Relaxed structures: YGaSn

In YGaSn, every Sn atom was replaced by Si or Tl. Each began in the structure of YGaSn, and the atoms and the lattice relaxed within its symmetry.

YGaTl (P-62m), held on the lattice of YGaSn, relaxed in PBEsol (GPAW):
{"group": "P-62m", "cell": {"a": 7.475, "c": 4.189}, "sites": [["Ga", "1b", 0, 0, 0.5], ["Ga", "2c", "1/3", "2/3", 0], ["Tl", "3f", 0, 0.2681, 0], ["Y", "3g", 0, 0.6081, 0.5]]}
